Computed properties of Ag8InSn3 (Imm2)

Ag8InSn3 was derived from Ag2In (Cmcm) by replacing 75% of the In by Sn in an ordered pattern.

Structure relaxed by r2SCAN in a DFT program. Relaxed separately: PBEsol and the machine-learned potential SevenNet-0.

Computing times, on virtual CPUs of a shared Intel Xeon server
Method | k-points | One run
r2SCAN | 7×7×7 | 5.8 min on 2 CPUs
PBEsol | 7×7×7 | 3.9 min on 1 CPU
r2SCAN+SOC | 7×7×7 | 3.7 min on 6 CPUs
SevenNet-0 | n/a | under 1 s on 1 CPU
One run is the wall time to compute the 12-atom cell from scratch, at fixed geometry with those k-points, plus any analysis of its bands, orbitals and charges, which differs between methods.

The density of states is a broadened average over interpolated bands, and can be 20% or more from the value at the Fermi level itself.

The crystal is orthorhombic, Imm2 (No. 44), with a = 9.041 Å, b = 10.008 Å, c = 5.180 Å. Its sites are Ag 8e (0.173, 0.2516, 0.170), 4c (0.175, 0, 0.830), 4c (0.328, 0, 0.329); Sn 4d (0, 0.2519, 0.688), 2a (0, 0, 0.314); In 2b (0, 1/2, 0.310).

At 0 K, r2SCAN finds no imaginary vibration at the zone centre. In r2SCAN it is unstable against its elements.

Property | r2SCAN | PBEsol | SevenNet-0
Formation energy (eV/atom) | 0.037 | −0.034 | −0.026
Volume per atom (Å³) | 19.53 | 18.84 | 20.27
Bulk modulus (GPa) | n/a | 91 | 65
Density of states within 0.4 eV of E_F (states/eV per atom) | 0.23 | 0.24 | n/a
Shear modulus (GPa) | n/a | 26 | 9
Debye temperature from elasticity (K) | n/a | 207 | 121

It has no band gap in r2SCAN.